Relaxed structures: Ga3Al3P2As4

The amount of Mg in Ga3Al3P2As4 was varied, by putting it in place of one Al atom (next to 3 As and 1 P) in cells of 48 and 24 atoms. In each cell the atoms and the lattice relaxed.

Mg substituting for Al (next to 3 As and 1 P) in Ga3Al3P2As4 (P3m1), 8.33% Mg, spin-polarized, relaxed in PBEsol (VASP):
{"group": "P3m1", "cell": {"a": 7.89, "c": 19.616}, "sites": [["Al", "1a", 0, 0, 0.9986], ["Al", "1b", "1/3", "2/3", 0.4975], ["Al", "3d", 0.0005, 0.5002, 0.997], ["Al", "3d", 0.3336, 0.1668, 0.4997], ["Al", "3d", 0.5016, 0.0031, 0.3376], ["As", "1a", 0, 0, 0.1245], ["As", "1b", "1/3", "2/3", 0.2942], ["As", "1b", "1/3", "2/3", 0.6244], ["As", "1b", "1/3", "2/3", 0.9536], ["As", "3d", 0.0017, 0.5009, 0.1226], ["As", "3d", 0.3326, 0.1663, 0.9539], ["As", "3d", 0.3358, 0.1679, 0.6257], ["As", "3d", 0.34, 0.17, 0.2909], ["Ga", "1a", 0, 0, 0.6682], ["Ga", "1b", "1/3", "2/3", 0.1691], ["Ga", "1b", "1/3", "2/3", 0.8285], ["Ga", "3d", 0.0006, 0.5003, 0.6701], ["Ga", "3d", 0.3325, 0.1663, 0.8284], ["Ga", "3d", 0.337, 0.1685, 0.168], ["Mg", "1a", 0, 0, 0.3432], ["P", "1a", 0, 0, 0.4685], ["P", "1a", 0, 0, 0.7894], ["P", "3d", 0.0003, 0.5002, 0.7906], ["P", "3d", 0.5005, 0.001, 0.4596]]}

Mg substituting for Al (next to 3 As and 1 P) in Ga3Al3P2As4 (P3m1), 16.7% Mg, relaxed in PBEsol (VASP):
24
Lattice="1.9679 3.4086 0 -3.9359 0 0 0 0 39.6403" pbc="T T T"
As 0 2.272 2.247
Ga -1.968 1.136 3.145
As -1.968 1.136 5.537
Mg 0 2.272 6.835
P 0 2.272 9.344
Al -1.968 1.136 10.065
As -1.968 1.136 12.562
Ga 0 2.272 13.448
P 0 2.272 15.817
Ga -1.968 1.136 16.567
As -1.968 1.136 19.029
Al 0 2.272 19.885
As 0 2.272 22.352
Ga -1.968 1.136 23.214
As -1.968 1.136 25.664
Al 0 2.272 26.526
P 0 2.272 28.903
Al -1.968 1.136 29.653
As -1.968 1.136 32.117
Ga 0 2.272 32.988
P 0 2.272 35.35
Ga -1.968 1.136 36.105
As -1.968 1.136 38.559
Al 0 2.272 39.423
